Crystal record: Ir3RhSn2 (Pmn21)

This crystal was derived from Rh2Sn (Pnma) by replacing 75% of the Rh by Ir in an ordered pattern.

How was it computed?
Our DFT code relaxed the cell in r2SCAN, with our DFT code's soft PAW datasets, plane waves to 500 eV, Gaussian smearing of 0.1 eV. A copy was also relaxed with the hybrid HSE06 (our DFT code) and PBEsol (our DFT code).

Computing times, on virtual CPUs of a shared AMD EPYC server
Method | k-points | One run
r2SCAN (our DFT code) | 6×8×4 | 3.2 min on 1 CPU
r2SCAN (VASP) | 6×8×4 | not given
PBEsol (our DFT code) | 6×8×4 | 2.2 min on 1 CPU
HSEsol+SOC (our DFT code) | 6×8×4 | 13 min on 16 CPUs
HSE06 (our DFT code) | 6×8×4 | 2.9 min on 8 CPUs
One run is the wall time to compute the 12-atom cell from scratch, at fixed geometry with those k-points, plus any analysis of its bands, orbitals and charges, which differs between methods.

HSE06 tends to make a metal's bands too wide and its moments too large, so a GGA is often nearer to measurement. The density of states is a broadened average over interpolated bands, and can be 20% or more from the value at the Fermi level itself.

What does the calculation predict?
Property | r2SCAN | HSE06 | PBEsol
Formation energy (eV/atom) | −0.064 | −0.205 | −0.066
Volume per atom (Å³) | 15.94 | 15.74 | 15.74
Bulk modulus (GPa) | n/a | n/a | 237
Density of states within 0.4 eV of E_F (states/eV per atom) | 0.55 | 0.39 | 0.60
Shear modulus (GPa) | n/a | n/a | 82
Debye temperature from elasticity (K) | n/a | n/a | 302

It has no band gap in r2SCAN, and the states at the Fermi level are mainly Ir d and Rh d. It has none in HSEsol+SOC or HSE06 either.

What is known of its stability?
At 0 K, the machine-learned potential PET-MAD-S 1.6 finds no imaginary vibration in a supercell of 48 atoms. Its r2SCAN energy of mixing from Rh2Sn and Ir2Sn in the Pnma structure is +3 meV/atom.

Where are the atoms?
The crystal is orthorhombic (Pmn21). Its primitive cell in POSCAR format:
Ir3RhSn2
1.0
5.6354 0 0
0 4.1382 0
0 0 8.2001
Rh Ir Sn
2 6 4
Direct
0.5738 0.25 0.7296
0.9262 0.75 0.2296
0.4264 0.75 0.2688
0.0736 0.25 0.7688
0.6433 0.25 0.0758
0.3558 0.75 0.9257
0.8567 0.75 0.5758
0.1442 0.25 0.4257
0.6705 0.25 0.4013
0.3328 0.75 0.5988
0.8295 0.75 0.9013
0.1672 0.25 0.0988